Relaxed structures: Co2CuSi2

In Co2CuSi2, one Co atom in 12 was replaced by Fe, Rh or Au. All runs used one cell of 30 atoms, in which the atoms and the lattice relaxed.

Co2CuSi2 (P4/mbm), relaxed in PBEsol:
{"group": "P4/mbm", "cell": {"a": 6.54, "c": 2.571}, "sites": [["Co", "4g", 0.1461, 0.6461, 0], ["Cu", "2b", 0, 0, 0.5], ["Si", "4h", 0.1489, 0.3511, 0.5]]}

Co2CuSi2 (P4/mbm), relaxed in r2SCAN+rVV10:
{"group": "P4/mbm", "cell": {"a": 6.535, "c": 2.563}, "sites": [["Co", "4g", 0.1463, 0.6463, 0], ["Cu", "2b", 0, 0, 0.5], ["Si", "4h", 0.1484, 0.3515, 0.5]]}

Co2CuSi2 (P4/mbm), relaxed in HSE06:
{"group": "P4/mbm", "cell": {"a": 6.524, "c": 2.566}, "sites": [["Co", "4g", 0.1456, 0.6456, 0], ["Cu", "2b", 0, 0, 0.5], ["Si", "4h", 0.1484, 0.3516, 0.5]]}

Co2CuSi2 (P4/mbm), relaxed in HISS:
{"group": "P4/mbm", "cell": {"a": 6.474, "c": 2.554}, "sites": [["Co", "4g", 0.1457, 0.6457, 0], ["Cu", "2b", 0, 0, 0.5], ["Si", "4h", 0.1478, 0.3522, 0.5]]}

Fe substituting for Co in Co2CuSi2 (P4/mbm), 1 in 12, relaxed in r2SCAN:
{"group": "Amm2", "cell": {"a": 7.715, "b": 9.261, "c": 9.261}, "sites": [["Co", "2a", 0, 0, 0.3527], ["Co", "4c", 0.3333, 0, 0.3529], ["Co", "4c", 0.335, 0, 0.6461], ["Co", "4d", 0, 0.1468, 0.9999], ["Co", "8f", 0.3333, 0.1465, 0.9998], ["Cu", "4e", 0.5, 0.2497, 0.2496], ["Cu", "8f", 0.1659, 0.2495, 0.2509], ["Fe", "2a", 0, 0, 0.6472], ["Si", "2b", 0.5, 0, 0.1477], ["Si", "2b", 0.5, 0, 0.8516], ["Si", "4c", 0.1662, 0, 0.8512], ["Si", "4c", 0.1663, 0, 0.1478], ["Si", "4e", 0.5, 0.1483, 0.4995], ["Si", "8f", 0.1661, 0.1475, 0.5011]]}

Fe substituting for Co in Co2CuSi2 (P4/mbm), 1 in 12, relaxed in PBEsol:
{"group": "Amm2", "cell": {"a": 7.722, "b": 9.245, "c": 9.248}, "sites": [["Co", "2a", 0, 0, 0.3526], ["Co", "4c", 0.3332, 0, 0.3529], ["Co", "4c", 0.335, 0, 0.6461], ["Co", "4d", 0, 0.1467, 0], ["Co", "8f", "1/3", 0.1465, 0.9998], ["Cu", "4e", 0.5, 0.2498, 0.2495], ["Cu", "8f", 0.1659, 0.2496, 0.2509], ["Fe", "2a", 0, 0, 0.6473], ["Si", "2b", 0.5, 0, 0.1482], ["Si", "2b", 0.5, 0, 0.8511], ["Si", "4c", 0.1662, 0, 0.8508], ["Si", "4c", 0.1663, 0, 0.1483], ["Si", "4e", 0.5, 0.1487, 0.4994], ["Si", "8f", 0.1661, 0.1481, 0.501]]}

Fe substituting for Co in Co2CuSi2 (P4/mbm), 1 in 12, relaxed in r2SCAN+rVV10:
{"group": "Amm2", "cell": {"a": 7.7, "b": 9.239, "c": 9.239}, "sites": [["Co", "2a", 0, 0, 0.3526], ["Co", "4c", 0.3333, 0, 0.3528], ["Co", "4c", 0.335, 0, 0.6463], ["Co", "4d", 0, 0.147, 0.9998], ["Co", "8f", 0.3333, 0.1466, 0.9998], ["Cu", "4e", 0.5, 0.2497, 0.2496], ["Cu", "8f", 0.1659, 0.2495, 0.2509], ["Fe", "2a", 0, 0, 0.6473], ["Si", "2b", 0.5, 0, 0.1477], ["Si", "2b", 0.5, 0, 0.8516], ["Si", "4c", 0.1662, 0, 0.8512], ["Si", "4c", 0.1663, 0, 0.1478], ["Si", "4e", 0.5, 0.1483, 0.4995], ["Si", "8f", 0.1661, 0.1476, 0.501]]}

Fe substituting for Co in Co2CuSi2 (P4/mbm), 1 in 12, relaxed in HSE06:
{"group": "Amm2", "cell": {"a": 7.71, "b": 9.226, "c": 9.22}, "sites": [["Co", "2a", 0, 0, 0.3535], ["Co", "4c", 0.3333, 0, 0.3538], ["Co", "4c", 0.3352, 0, 0.6453], ["Co", "4d", 0, 0.1463, 0.9997], ["Co", "8f", 0.3332, 0.1456, 0.9997], ["Cu", "4e", 0.5, 0.2497, 0.2496], ["Cu", "8f", 0.1657, 0.2493, 0.251], ["Fe", "2a", 0, 0, 0.6459], ["Si", "2b", 0.5, 0, 0.1477], ["Si", "2b", 0.5, 0, 0.8515], ["Si", "4c", 0.1659, 0, 0.8507], ["Si", "4c", 0.1662, 0, 0.1478], ["Si", "4e", 0.5, 0.1485, 0.4995], ["Si", "8f", 0.1663, 0.1474, 0.5014]]}

Fe substituting for Co in Co2CuSi2 (P4/mbm), 1 in 12, relaxed in HISS:
{"group": "Amm2", "cell": {"a": 7.675, "b": 9.152, "c": 9.149}, "sites": [["Co", "2a", 0, 0, 0.3537], ["Co", "4c", 0.3333, 0, 0.3536], ["Co", "4c", 0.3351, 0, 0.6454], ["Co", "4d", 0, 0.1466, 0.9991], ["Co", "8f", 0.3333, 0.1457, 0], ["Cu", "4e", 0.5, 0.2498, 0.2497], ["Cu", "8f", 0.1656, 0.2493, 0.2508], ["Fe", "2a", 0, 0, 0.6463], ["Si", "2b", 0.5, 0, 0.1473], ["Si", "2b", 0.5, 0, 0.8521], ["Si", "4c", 0.1659, 0, 0.1473], ["Si", "4c", 0.1663, 0, 0.8512], ["Si", "4e", 0.5, 0.148, 0.4995], ["Si", "8f", 0.1665, 0.1468, 0.5014]]}

Rh substituting for Co in Co2CuSi2 (P4/mbm), 1 in 12, relaxed in r2SCAN:
{"group": "Amm2", "cell": {"a": 7.759, "b": 9.287, "c": 9.33}, "sites": [["Co", "2a", 0, 0, 0.3527], ["Co", "4c", 0.3335, 0, 0.3533], ["Co", "4c", 0.3374, 0, 0.6454], ["Co", "4d", 0, 0.1458, 0.9976], ["Co", "8f", 0.3348, 0.1456, 0.0032], ["Cu", "4e", 0.5, 0.2495, 0.7513], ["Cu", "8f", 0.1682, 0.2482, 0.2486], ["Rh", "2a", 0, 0, 0.6501], ["Si", "2b", 0.5, 0, 0.1507], ["Si", "2b", 0.5, 0, 0.8521], ["Si", "4c", 0.1648, 0, 0.1484], ["Si", "4c", 0.1751, 0, 0.8571], ["Si", "4e", 0.5, 0.1483, 0.5], ["Si", "8f", 0.1709, 0.1511, 0.4952]]}

Rh substituting for Co in Co2CuSi2 (P4/mbm), 1 in 12, relaxed in PBEsol:
{"group": "Amm2", "cell": {"a": 7.763, "b": 9.27, "c": 9.316}, "sites": [["Co", "2a", 0, 0, 0.3528], ["Co", "4c", 0.3335, 0, 0.3534], ["Co", "4c", 0.3371, 0, 0.6455], ["Co", "4d", 0, 0.1458, 0.9981], ["Co", "8f", 0.3348, 0.1455, 0.0031], ["Cu", "4e", 0.5, 0.2495, 0.7512], ["Cu", "8f", 0.1681, 0.2486, 0.2485], ["Rh", "2a", 0, 0, 0.6496], ["Si", "2b", 0.5, 0, 0.1512], ["Si", "2b", 0.5, 0, 0.8515], ["Si", "4c", 0.1651, 0, 0.1491], ["Si", "4c", 0.1744, 0, 0.8566], ["Si", "4e", 0.5, 0.1489, 0.5001], ["Si", "8f", 0.1708, 0.1516, 0.4951]]}

Rh substituting for Co in Co2CuSi2 (P4/mbm), 1 in 12, relaxed in r2SCAN+rVV10:
{"group": "Amm2", "cell": {"a": 7.744, "b": 9.264, "c": 9.307}, "sites": [["Co", "2a", 0, 0, 0.3526], ["Co", "4c", 0.3335, 0, 0.3531], ["Co", "4c", 0.3373, 0, 0.6456], ["Co", "4d", 0, 0.1459, 0.9976], ["Co", "8f", 0.3348, 0.1457, 0.0033], ["Cu", "4e", 0.5, 0.2494, 0.7513], ["Cu", "8f", 0.1682, 0.2483, 0.2486], ["Rh", "2a", 0, 0, 0.6502], ["Si", "2b", 0.5, 0, 0.1507], ["Si", "2b", 0.5, 0, 0.8521], ["Si", "4c", 0.1648, 0, 0.1484], ["Si", "4c", 0.1752, 0, 0.8572], ["Si", "4e", 0.5, 0.1484, 0.5], ["Si", "8f", 0.1709, 0.1511, 0.4951]]}

Rh substituting for Co in Co2CuSi2 (P4/mbm), 1 in 12, relaxed in HSE06:
{"group": "Amm2", "cell": {"a": 7.752, "b": 9.256, "c": 9.292}, "sites": [["Co", "2a", 0, 0, 0.3534], ["Co", "4c", 0.3335, 0, 0.3539], ["Co", "4c", 0.3375, 0, 0.6445], ["Co", "4d", 0, 0.1452, 0.997], ["Co", "8f", 0.3346, 0.145, 0.0035], ["Cu", "4e", 0.5, 0.2495, 0.7516], ["Cu", "8f", 0.1679, 0.2486, 0.2484], ["Rh", "2a", 0, 0, 0.6501], ["Si", "2b", 0.5, 0, 0.1506], ["Si", "2b", 0.5, 0, 0.852], ["Si", "4c", 0.1644, 0, 0.1484], ["Si", "4c", 0.1755, 0, 0.8575], ["Si", "4e", 0.5, 0.1483, 0.5003], ["Si", "8f", 0.1709, 0.1512, 0.495]]}

Rh substituting for Co in Co2CuSi2 (P4/mbm), 1 in 12, relaxed in HISS:
{"group": "Amm2", "cell": {"a": 7.717, "b": 9.189, "c": 9.22}, "sites": [["Co", "2a", 0, 0, 0.3534], ["Co", "4c", 0.3335, 0, 0.3537], ["Co", "4c", 0.3375, 0, 0.6445], ["Co", "4d", 0, 0.1452, 0.9962], ["Co", "8f", 0.3347, 0.1451, 0.0038], ["Cu", "4e", 0.5, 0.2494, 0.7518], ["Cu", "8f", 0.168, 0.2485, 0.2482], ["Rh", "2a", 0, 0, 0.6507], ["Si", "2b", 0.5, 0, 0.1503], ["Si", "2b", 0.5, 0, 0.8526], ["Si", "4c", 0.164, 0, 0.1479], ["Si", "4c", 0.1764, 0, 0.8582], ["Si", "4e", 0.5, 0.1478, 0.5003], ["Si", "8f", 0.171, 0.1508, 0.4949]]}

Au substituting for Co in Co2CuSi2 (P4/mbm), 1 in 12, relaxed in r2SCAN:
{"group": "Amm2", "cell": {"a": 7.767, "b": 9.34, "c": 9.418}, "sites": [["Au", "2a", 0, 0, 0.6558], ["Co", "2a", 0, 0, 0.3549], ["Co", "4c", 0.3331, 0, 0.645], ["Co", "4c", 0.3332, 0, 0.3552], ["Co", "4d", 0, 0.1446, 0.9985], ["Co", "8f", 0.3368, 0.1446, 0.0064], ["Cu", "4e", 0.5, 0.2486, 0.755], ["Cu", "8f", 0.1717, 0.2472, 0.242], ["Si", "2b", 0.5, 0, 0.1548], ["Si", "2b", 0.5, 0, 0.8516], ["Si", "4c", 0.1653, 0, 0.1503], ["Si", "4c", 0.1817, 0, 0.8645], ["Si", "4e", 0.5, 0.148, 0.5031], ["Si", "8f", 0.175, 0.1561, 0.4864]]}

Au substituting for Co in Co2CuSi2 (P4/mbm), 1 in 12, relaxed in PBEsol:
{"group": "Amm2", "cell": {"a": 7.774, "b": 9.32, "c": 9.398}, "sites": [["Au", "2a", 0, 0, 0.6546], ["Co", "2a", 0, 0, 0.3549], ["Co", "4c", 0.3327, 0, 0.6453], ["Co", "4c", 0.3334, 0, 0.3553], ["Co", "4d", 0, 0.1446, 0.9987], ["Co", "8f", 0.3369, 0.1445, 0.0064], ["Cu", "4e", 0.5, 0.2488, 0.7552], ["Cu", "8f", 0.1715, 0.2481, 0.242], ["Si", "2b", 0.5, 0, 0.1552], ["Si", "2b", 0.5, 0, 0.8512], ["Si", "4c", 0.1655, 0, 0.151], ["Si", "4c", 0.181, 0, 0.8638], ["Si", "4e", 0.5, 0.1485, 0.5035], ["Si", "8f", 0.1748, 0.1566, 0.4862]]}

Au substituting for Co in Co2CuSi2 (P4/mbm), 1 in 12, relaxed in r2SCAN+rVV10:
{"group": "Amm2", "cell": {"a": 7.752, "b": 9.315, "c": 9.393}, "sites": [["Au", "2a", 0, 0, 0.6556], ["Co", "2a", 0, 0, 0.3547], ["Co", "4c", 0.333, 0, 0.6451], ["Co", "4c", 0.3333, 0, 0.355], ["Co", "4d", 0, 0.1447, 0.9984], ["Co", "8f", 0.3368, 0.1447, 0.0065], ["Cu", "4e", 0.5, 0.2486, 0.755], ["Cu", "8f", 0.1716, 0.2476, 0.2421], ["Si", "2b", 0.5, 0, 0.1548], ["Si", "2b", 0.5, 0, 0.8516], ["Si", "4c", 0.1653, 0, 0.1504], ["Si", "4c", 0.1817, 0, 0.8643], ["Si", "4e", 0.5, 0.1481, 0.5031], ["Si", "8f", 0.1749, 0.1561, 0.4864]]}

Au substituting for Co in Co2CuSi2 (P4/mbm), 1 in 12, relaxed in HSE06:
{"group": "Amm2", "cell": {"a": 7.759, "b": 9.304, "c": 9.384}, "sites": [["Au", "2a", 0, 0, 0.6559], ["Co", "2a", 0, 0, 0.3554], ["Co", "4c", 0.3329, 0, 0.6443], ["Co", "4c", 0.333, 0, 0.3555], ["Co", "4d", 0, 0.1441, 0.9976], ["Co", "8f", 0.3365, 0.1441, 0.0068], ["Cu", "4e", 0.5, 0.2489, 0.7557], ["Cu", "8f", 0.1709, 0.2484, 0.2419], ["Si", "2b", 0.5, 0, 0.1547], ["Si", "2b", 0.5, 0, 0.8517], ["Si", "4c", 0.1651, 0, 0.1504], ["Si", "4c", 0.1826, 0, 0.8651], ["Si", "4e", 0.5, 0.1478, 0.5037], ["Si", "8f", 0.1753, 0.1563, 0.4858]]}

Au substituting for Co in Co2CuSi2 (P4/mbm), 1 in 12, relaxed in HISS:
{"group": "Amm2", "cell": {"a": 7.72, "b": 9.238, "c": 9.311}, "sites": [["Au", "2a", 0, 0, 0.6563], ["Co", "2a", 0, 0, 0.3555], ["Co", "4c", 0.333, 0, 0.3553], ["Co", "4c", 0.333, 0, 0.6442], ["Co", "4d", 0, 0.1442, 0.9968], ["Co", "8f", 0.3364, 0.1442, 0.0071], ["Cu", "4e", 0.5, 0.2488, 0.7558], ["Cu", "8f", 0.1708, 0.2483, 0.242], ["Si", "2b", 0.5, 0, 0.1544], ["Si", "2b", 0.5, 0, 0.8523], ["Si", "4c", 0.1646, 0, 0.1499], ["Si", "4c", 0.1834, 0, 0.8657], ["Si", "4e", 0.5, 0.1474, 0.5036], ["Si", "8f", 0.1755, 0.1561, 0.4857]]}
